Relaxed structures: Cu2HgSnSe4

Biaxial strain was applied to Cu2HgSnSe4 in the (001) plane. Positive strain is tensile. The atoms and the rest of the lattice relaxed, so that the only stress is the imposed one.

Cu2HgSnSe4 (I-4), -2% biaxial strain in the (001) plane, relaxed in PBE (VASP):
{"group": "I-4", "cell": {"a": 5.763, "c": 12.16}, "sites": [["Cu", "2a", 0, 0, 0], ["Cu", "2d", 0, 0.5, 0.75], ["Hg", "2b", 0, 0, 0.5], ["Se", "8g", 0.2139, 0.2435, 0.8728], ["Sn", "2c", 0, 0.5, 0.25]]}

Cu2HgSnSe4 (I-4), -1% biaxial strain in the (001) plane, relaxed in PBE (VASP):
{"group": "I-4", "cell": {"a": 5.822, "c": 12.009}, "sites": [["Cu", "2a", 0, 0, 0], ["Cu", "2d", 0, 0.5, 0.75], ["Hg", "2b", 0, 0, 0.5], ["Se", "8g", 0.2146, 0.2432, 0.8729], ["Sn", "2c", 0, 0.5, 0.25]]}

Cu2HgSnSe4 (I-4), +1% biaxial strain in the (001) plane, relaxed in PBE (VASP):
{"group": "I-4", "cell": {"a": 5.939, "c": 11.703}, "sites": [["Cu", "2a", 0, 0, 0], ["Cu", "2d", 0, 0.5, 0.75], ["Hg", "2b", 0, 0, 0.5], ["Se", "8g", 0.2159, 0.2425, 0.8731], ["Sn", "2c", 0, 0.5, 0.25]]}

Cu2HgSnSe4 (I-4), +2% biaxial strain in the (001) plane, relaxed in PBE (VASP):
{"group": "I-4", "cell": {"a": 5.998, "c": 11.548}, "sites": [["Cu", "2a", 0, 0, 0], ["Cu", "2d", 0, 0.5, 0.75], ["Hg", "2b", 0, 0, 0.5], ["Se", "8g", 0.2165, 0.2422, 0.8732], ["Sn", "2c", 0, 0.5, 0.25]]}

Cu2HgSnSe4 (I-4), +2% biaxial strain in the (001) plane, other dimensions held, relaxed in PBE (VASP):
{"group": "I-4", "cell": {"a": 5.998, "c": 11.857}, "sites": [["Cu", "2a", 0, 0, 0], ["Cu", "2d", 0, 0.5, 0.75], ["Hg", "2b", 0, 0, 0.5], ["Se", "8g", 0.2167, 0.2419, 0.8729], ["Sn", "2c", 0, 0.5, 0.25]]}
